MoVS2Se2 (P-6m2)

MoVS2Se2 was derived from MoReS2Se2 (P-6m2; itself made from MoS2 by substitution) by replacing Re by V.

Structure relaxed by PBE+D3(BJ) in the program GPAW. Also run on that structure: r2SCAN (VASP) and LDA (VASP).

Computing times, on virtual CPUs of a shared server
Method | k-points | One run
PBE+D3(BJ) (GPAW) | 13×13×3 | 2.8 min on 8 CPUs
LDA (VASP) | 13×13×3 | not given
r2SCAN (VASP) | 13×13×3 | not given
One run is the wall time to compute the 6-atom cell from scratch, at fixed geometry with those k-points, plus any analysis of its bands, orbitals and charges, which differs between methods.

The density of states is a broadened average over interpolated bands, and can be 20% or more from the value at the Fermi level itself. The formation energy's elemental references include the S8 molecule. The spins were started parallel, and another order may lie lower.

The crystal is hexagonal (P-6m2). Its primitive cell in fractional coordinates:
a, b, c = 3.217, 3.217, 12.012 Å; α, β, γ = 90°, 90°, 120°
S 0.6667 0.3333 0.3784
S 0.6667 0.3333 0.6216
Se 0.3333 0.6667 0.141
Se 0.3333 0.6667 0.859
Mo 0.6667 0.3333 0
V 0.3333 0.6667 0.5

Property | PBE+D3(BJ) | r2SCAN | LDA
Formation energy (eV/atom) | −0.833 | n/a | n/a
Spin moment per atom (μB) | 0.11 | 0.15 | 0.00
Volume per atom (Å³) | 17.94 | n/a | n/a
Density of states at E_F (states/eV per atom) | 0.43 | 0.27 | 0.57

It has no band gap in PBE+D3(BJ).